Relaxed structures: Mg4Zn4S5Se3

In Mg4Zn4S5Se3, one Zn atom in 12 (site 4 of 4) was replaced by Cu or In. All runs used one cell of 48 atoms, in which the atoms and the lattice relaxed.

Cu substituting for Zn (site 4 of 4) in Mg4Zn4S5Se3 (P3m1), 1 in 12, spin-polarized, relaxed in r2SCAN:
{"group": "P31m", "cell": {"a": 6.866, "c": 26.118}, "sites": [["Cu", "1a", 0, 0, 0.6268], ["Mg", "1a", 0, 0, 0.8619], ["Mg", "2b", "1/3", "2/3", 0.8623], ["Mg", "3c", 0, 0.3334, 0.1365], ["Mg", "3c", 0, 0.3334, 0.3784], ["Mg", "3c", 0, 0.667, 0.9994], ["S", "1a", 0, 0, 0.3476], ["S", "1a", 0, 0, 0.7143], ["S", "2b", "1/3", "2/3", 0.3475], ["S", "2b", "1/3", "2/3", 0.7146], ["S", "3c", 0, 0.3333, 0.2305], ["S", "3c", 0, 0.3335, 0.4725], ["S", "3c", 0, 0.3339, 0.8312], ["Se", "1a", 0, 0, 0.9604], ["Se", "2b", "1/3", "2/3", 0.9607], ["Se", "3c", 0, 0.6667, 0.0977], ["Se", "3c", 0, 0.6736, 0.5936], ["Zn", "1a", 0, 0, 0.2582], ["Zn", "2b", "1/3", "2/3", 0.2582], ["Zn", "2b", "1/3", "2/3", 0.6257], ["Zn", "3c", 0, 0.3303, 0.7417], ["Zn", "3c", 0, 0.6668, 0.4998]]}

Cu substituting for Zn (site 4 of 4) in Mg4Zn4S5Se3 (P3m1), 1 in 12, spin-polarized, relaxed in PBEsol:
{"group": "P31m", "cell": {"a": 6.831, "c": 26.048}, "sites": [["Cu", "1a", 0, 0, 0.3735], ["Mg", "1a", 0, 0, 0.139], ["Mg", "2b", "1/3", "2/3", 0.1387], ["Mg", "3c", 0, 0.3331, 0.0006], ["Mg", "3c", 0, 0.6666, 0.6207], ["Mg", "3c", 0, 0.6667, 0.8625], ["S", "1a", 0, 0, 0.2868], ["S", "1a", 0, 0, 0.6521], ["S", "2b", "1/3", "2/3", 0.286], ["S", "2b", "1/3", "2/3", 0.6522], ["S", "3c", 0, 0.6663, 0.1703], ["S", "3c", 0, 0.6666, 0.5266], ["S", "3c", 0, 0.6667, 0.7684], ["Se", "1a", 0, 0, 0.0405], ["Se", "2b", "1/3", "2/3", 0.0403], ["Se", "3c", 0, 0.3255, 0.4062], ["Se", "3c", 0, 0.3333, 0.9022], ["Zn", "1a", 0, 0, 0.7411], ["Zn", "2b", "1/3", "2/3", 0.3747], ["Zn", "2b", "1/3", "2/3", 0.7411], ["Zn", "3c", 0, 0.3333, 0.4997], ["Zn", "3c", 0, 0.6698, 0.2594]]}

In substituting for Zn (site 4 of 4) in Mg4Zn4S5Se3 (P3m1), 1 in 12, spin-polarized, relaxed in r2SCAN:
{"group": "P31m", "cell": {"a": 6.943, "c": 26.154}, "sites": [["In", "1a", 0, 0, 0.6238], ["Mg", "1a", 0, 0, 0.863], ["Mg", "2b", "1/3", "2/3", 0.8654], ["Mg", "3c", 0, 0.3324, 0.3753], ["Mg", "3c", 0, 0.3337, 0.1366], ["Mg", "3c", 0, 0.6682, 0.0007], ["S", "1a", 0, 0, 0.3459], ["S", "1a", 0, 0, 0.7223], ["S", "2b", "1/3", "2/3", 0.3466], ["S", "2b", "1/3", "2/3", 0.7164], ["S", "3c", 0, 0.3297, 0.4699], ["S", "3c", 0, 0.3337, 0.2303], ["S", "3c", 0, 0.3361, 0.8343], ["Se", "1a", 0, 0, 0.9615], ["Se", "2b", "1/3", "2/3", 0.9632], ["Se", "3c", 0, 0.6384, 0.5899], ["Se", "3c", 0, 0.6671, 0.0987], ["Zn", "1a", 0, 0, 0.2563], ["Zn", "2b", "1/3", "2/3", 0.2568], ["Zn", "2b", "1/3", "2/3", 0.6275], ["Zn", "3c", 0, 0.3382, 0.7452], ["Zn", "3c", 0, 0.6623, 0.4947]]}

In substituting for Zn (site 4 of 4) in Mg4Zn4S5Se3 (P3m1), 1 in 12, spin-polarized, relaxed in PBEsol:
{"group": "P31m", "cell": {"a": 6.91, "c": 26.053}, "sites": [["In", "1a", 0, 0, 0.376], ["Mg", "1a", 0, 0, 0.1377], ["Mg", "2b", "1/3", "2/3", 0.1357], ["Mg", "3c", 0, 0.3325, 0.6242], ["Mg", "3c", 0, 0.3336, 0.8623], ["Mg", "3c", 0, 0.6681, 0.9993], ["S", "1a", 0, 0, 0.2787], ["S", "1a", 0, 0, 0.6536], ["S", "2b", "1/3", "2/3", 0.284], ["S", "2b", "1/3", "2/3", 0.653], ["S", "3c", 0, 0.3303, 0.5292], ["S", "3c", 0, 0.3337, 0.7684], ["S", "3c", 0, 0.3356, 0.1672], ["Se", "1a", 0, 0, 0.0392], ["Se", "2b", "1/3", "2/3", 0.0377], ["Se", "3c", 0, 0.6409, 0.41], ["Se", "3c", 0, 0.667, 0.9011], ["Zn", "1a", 0, 0, 0.7432], ["Zn", "2b", "1/3", "2/3", 0.3723], ["Zn", "2b", "1/3", "2/3", 0.7427], ["Zn", "3c", 0, 0.3386, 0.2562], ["Zn", "3c", 0, 0.6634, 0.5053]]}
